Crystal record: Ti3AsO2 (P-3m1)

This crystal was built from Ti3PO2 (P-3m1) by replacing P by As.

Our DFT code relaxed the cell in r2SCAN, with our DFT code's soft PAW datasets, plane waves to 500 eV, Gaussian smearing of 0.1 eV. A copy was also relaxed with the hybrid HSE06 (our DFT code) and PBEsol (Quantum ESPRESSO).

Computing times, on virtual CPUs of a shared AMD EPYC server
Method | k-points | One run
r2SCAN (our DFT code) | 13×13×4 | 26 s on 1 CPU
r2SCAN (VASP) | 13×13×4 | not given
PBEsol (Quantum ESPRESSO) | 13×13×4 | not given
OFR2 (VASP) | 13×13×4 | not given
r2SCAN+rVV10 (VASP) | 13×13×4 | not given
HSE06 (our DFT code) | 11×11×3 | 61 s on 2 CPUs
HISS (our DFT code) | 11×11×3 | 62 s on 2 CPUs
RPA@r2SCAN (VASP) | n/a | not given
PBEsol+DMFT (w2dynamics) | 18×18×6 | not given
One run is the wall time to compute the 6-atom cell from scratch, at fixed geometry with those k-points, plus any analysis of its bands, orbitals and charges, which differs between methods. The RPA's time for a cell covers about twenty starts of its program, on the primitive cell and several k-meshes, which count as one run. DMFT's k-points and times are for primitive cells, which can have fewer atoms, and one run covers its bands and all the iterations of its loop.

A machine-learned potential finds that this structure, once disturbed, distorts and gains at least 25 meV per atom. HSE06 tends to make a metal's bands too wide and its moments too large, so a GGA is often nearer to measurement. The density of states is a broadened average over interpolated bands, and can be 20% or more from the value at the Fermi level itself.

The crystal is trigonal (P-3m1). Its primitive cell in JSON:
{"lattice_angstrom": [[3.1992, 0.0, 0.0], [-1.5996, 2.7706, 0.0], [0.0, 0.0, 8.0732]], "species": ["O", "O", "As", "Ti", "Ti", "Ti"], "fractional": [[0.3333, 0.6667, 0.8611], [0.6667, 0.3333, 0.1389], [0.0, 0.0, 0.5], [0.0, 0.0, 0.0], [0.3333, 0.6667, 0.2745], [0.6667, 0.3333, 0.7255]]}

At 0 K, HSE06 finds no imaginary vibration at the zone centre, though the hybrid HISS in our DFT code finds it unstable against strain. The RPA's numerical error is about 5 meV per atom in a crystal with a clear gap and 15 in one without, or at times three times that, so it doesn't resolve smaller differences. In RPA@r2SCAN (VASP), at the r2SCAN geometry, this crystal's formation energy from the elements is −1.802 eV/atom.

Property | r2SCAN | HSE06 | PBEsol
Formation energy (eV/atom) | −1.855 | −1.701 | −1.838
Volume per atom (Å³) | 11.93 | 11.73 | 11.65
Bulk modulus (GPa) | n/a | 195 | n/a
Density of states at E_F (states/eV per atom) | 0.79 | 0.59 | 0.80
Highest phonon at Γ (cm⁻¹) | n/a | 440 | n/a

It has no band gap in r2SCAN, and the states at the Fermi level are mainly Ti d. It has none in HSE06 or HISS either. The machine-learned potential MACE-MPA-0 has no result, as it relaxes the crystal to another structure. Dynamical mean-field theory (PBEsol+DMFT in w2dynamics; U = 4.6 eV and J = 0.57 eV on Ti d; a static U of 2 eV on As p and 8 eV on O p) describes the paramagnet at 600 K. Such results depend on U and J, and some true Mott insulators stay metals. The paramagnet is a Fermi liquid. It has a mass enhancement of 1.4 and no large unscreened d moment.